Crystal record: Ti6ZnAs2 (P-62m)

The starting structure is a calculated one from the Alexandria database (agm002244756).

How was it computed?
Structure relaxed by r2SCAN in our DFT code. Relaxed separately: the hybrid HSE06 (our DFT code) and PBEsol (our DFT code).

Computing times, on virtual CPUs of a shared Intel Xeon server
Method | k-points | One run
r2SCAN (our DFT code) | 6×6×10 | 2.2 min on 1 CPU
PBEsol (our DFT code) | 6×6×10 | 52 s on 1 CPU
MS-B86bl (VASP) | 6×6×10 | not given
r2SCAN+SOC (our DFT code) | 6×6×10 | 2.6 min on 2 CPUs
HSE06 (our DFT code) | 6×6×10 | 1.7 min on 8 CPUs
HISS (our DFT code) | 6×6×10 | 1.8 min on 8 CPUs
PBEsol+DMFT (w2dynamics) | 12×6×6 | not given
One run is the wall time to compute the 9-atom cell from scratch, at fixed geometry with those k-points, plus any analysis of its bands, orbitals and charges, which differs between methods. DMFT's k-points and times are for primitive cells, which can have fewer atoms, and one run covers its bands and all the iterations of its loop.

The resistivity is only the part that phonons cause in a perfect, ordered crystal, by the Boltzmann equation with harmonic phonons and no thermal expansion. In tests, half of 74 compounds measured 1.1 to 2 times r2SCAN's value, or 1.2 to 2.1 times PBEsol's, in part from their defects. A quarter measured more, carbides often several times as much, and a few about a third less than was computed. The mean over directions is the inverse of the mean conductivity, and is near a polycrystal's value. HSE06 tends to make a metal's bands too wide and its moments too large, so a GGA is often nearer to measurement.

Where are the atoms?
data_Ti6ZnAs2
_symmetry_space_group_name_H-M 'P-62m'
_symmetry_Int_Tables_number 189
_cell_length_a 6.884
_cell_length_b 6.884
_cell_length_c 3.518
_cell_angle_alpha 90
_cell_angle_beta 90
_cell_angle_gamma 120
loop_
_atom_site_label
_atom_site_fract_x
_atom_site_fract_y
_atom_site_fract_z
Ti1 0 0.5891 0
Ti2 0 0.2549 0.5
Zn1 0 0 0
As1 0.3333 0.6667 0.5

What does the calculation predict?
Property | Method and value
Formation energy (eV/atom) | r2SCAN gives −0.674, HSE06 gives −0.657, PBEsol gives −0.641
Volume per atom (Å³) | r2SCAN gives 16.04, HSE06 gives 15.88, PBEsol gives 15.64
Resistivity from phonons at 300 K (mean over directions), in μΩ cm | r2SCAN gives 59.0, PBEsol gives 52.9
Bulk modulus (GPa) | PBEsol gives 143

It has no band gap in r2SCAN, and the states at the Fermi level are mainly Ti d. It has none in HSE06 or HISS either. Dynamical mean-field theory (PBEsol+DMFT in w2dynamics; U = 3.7 eV and J = 0.57 eV on Ti d; a static U of 2 eV on As p) describes the paramagnet at 600 K. Such results depend on U and J, and some true Mott insulators stay metals. The paramagnet is a Fermi liquid. It has a mass enhancement of 1.2 and no large unscreened d moment.

What is known of its stability?
At 0 K, r2SCAN finds no imaginary vibration in a supercell of 144 atoms.